Computed properties of RhPt2Zn3 (P4/mmm)

RhPt2Zn3 was derived from RhNi2Zn3 (P4/mmm) by replacing Ni by Pt.

The geometry is from r2SCAN (500 eV cutoff) under symmetry constraints. Values from PBEsol follow a separate relaxation.

Computing times, on virtual CPUs of a shared Intel Xeon server
Method | k-points | One run
r2SCAN | 13×13×5 | 50 s on 1 CPU
PBEsol | 13×13×5 | 50 s on 1 CPU
r2SCAN+rVV10 | 13×13×5 | 42 s on 1 CPU
HSE06 | 11×11×4 | 63 s on 6 CPUs
HISS | 11×11×4 | 54 s on 6 CPUs
One run is the wall time to compute the 6-atom cell from scratch, at fixed geometry with those k-points, plus any analysis of its bands, orbitals and charges, which differs between methods.

The plasma energy is the unscreened one, from the bands' slopes on the Fermi surface, which was sampled on a fine grid of its own, and not on the k-mesh. It is not the plasmon's energy, which is shifted by transitions between bands. Among metals that have been measured, Drude fits to optical data mostly come within 10% of such values for simple and noble metals. They are up to about 40% lower for transition metals and their compounds, and lower still for strongly correlated ones. The mean over directions is a root mean square. Spin-orbit coupling can matter with Pt: in tests on metals with 5d elements, it lowered the plasma energy by 5% typically and 17% at most. The resistivity is only the part that phonons cause in a perfect, ordered crystal, by the Boltzmann equation with harmonic phonons and no thermal expansion. In tests, half of 74 compounds measured 1.1 to 2 times r2SCAN's value, or 1.2 to 2.1 times PBEsol's, in part from their defects. A quarter measured more, carbides often several times as much, and a few about a third less than was computed. Spin-orbit coupling is left out, and can matter with Pt: in tests with Ta, W, Re, Ir and Pt, leaving it out put the resistivity 4 to 36% low. The mean over directions is the inverse of the mean conductivity, and is near a polycrystal's value.

The crystal is tetragonal (P4/mmm). Its primitive cell in POSCAR format:
RhPt2Zn3
1.0
3.0296 0 0
0 3.0296 0
0 0 9.0161
Pt Zn Rh
2 3 1
Direct
0 0 0.3313
0 0 0.6687
0.5 0.5 0.5
0.5 0.5 0.1584
0.5 0.5 0.8416
0 0 0

Method | Formation energy (eV/atom) | Volume per atom (Å³) | Resistivity from phonons at 300 K (mean over directions), in μΩ cm | Drude plasma energy (mean over directions), in eV
r2SCAN | −0.571 | 13.79 | 4.64 | 5.25
PBEsol | −0.508 | 13.62 | 4.63 | 5.16

It has no band gap in r2SCAN. It has none in HSE06 or HISS either.

At 0 K, r2SCAN finds no imaginary vibration in a supercell of 192 atoms, though the machine-learned potential MACE-MPA-0 finds almost no stiffness against one strain.